Relaxed structures: Pb4SSe2Te

One point defect at a time was put into Pb4SSe2Te: Te-on-S antisite; Se vacancy (site 2 of 2). The perfect cell has 32 atoms. Its lattice was held, and the atoms relaxed.

Pb4SSe2Te (Pmm2), relaxed in PBEsol (VASP):
{"group": "Pmm2", "cell": {"a": 4.335, "b": 6.172, "c": 8.724}, "sites": [["Pb", "1a", 0, 0, 0.5093], ["Pb", "1a", 0, 0, 0.9845], ["Pb", "1d", 0.5, 0.5, 0.2727], ["Pb", "1d", 0.5, 0.5, 0.7542], ["S", "1b", 0, 0.5, 0.497], ["Se", "1b", 0, 0.5, 0.9942], ["Se", "1c", 0.5, 0, 0.7439], ["Te", "1c", 0.5, 0, 0.2442]]}

A neutral Te-on-S antisite in Pb4SSe2Te (Pmm2), 32-atom cell, relaxed in PBEsol (VASP):
{"group": "Fmm2", "cell": {"a": 12.345, "b": 17.339, "c": 17.447}, "sites": [["Pb", "8b", 0.25, 0.25, 0.2567], ["Pb", "8b", 0.25, 0.25, 0.4948], ["Pb", "8c", 0, 0.124, 0.3737], ["Pb", "8c", 0, 0.125, 0.6154], ["Pb", "8c", 0, 0.1269, 0.8711], ["Pb", "8c", 0, 0.1357, 0.1217], ["Pb", "8d", 0.2395, 0, 0.4942], ["Pb", "8d", 0.2494, 0, 0.2573], ["S", "4a", 0, 0, 0.5003], ["S", "8c", 0, 0.2481, 0.5016], ["Se", "4a", 0, 0, 0.2532], ["Se", "4a", 0, 0, 0.7526], ["Se", "8c", 0, 0.2499, 0.7519], ["Se", "16e", 0.2497, 0.1255, 0.3768], ["Te", "4a", 0, 0, 0.0022], ["Te", "16e", 0.25, 0.1246, 0.6268]]}

A neutral Se vacancy (site 2 of 2) in Pb4SSe2Te (Pmm2), 32-atom cell, relaxed in PBEsol (VASP):
{"group": "Fmm2", "cell": {"a": 12.345, "b": 17.339, "c": 17.447}, "sites": [["Pb", "8b", 0.25, 0.25, 0.2473], ["Pb", "8b", 0.25, 0.25, 0.4875], ["Pb", "8c", 0, 0.1155, 0.1412], ["Pb", "8c", 0, 0.1245, 0.6322], ["Pb", "8c", 0, 0.1251, 0.3686], ["Pb", "8c", 0, 0.1256, 0.8701], ["Pb", "8d", 0.2464, 0, 0.2463], ["Pb", "8d", 0.2499, 0, 0.4877], ["S", "16e", 0.2495, 0.1257, 0.3761], ["Se", "4a", 0, 0, 0.7527], ["Se", "8c", 0, 0.2499, 0.752], ["Se", "16e", 0.2491, 0.1239, 0.128], ["Te", "4a", 0, 0, 0.0032], ["Te", "4a", 0, 0, 0.5017], ["Te", "8c", 0, 0.2493, 0.0032]]}
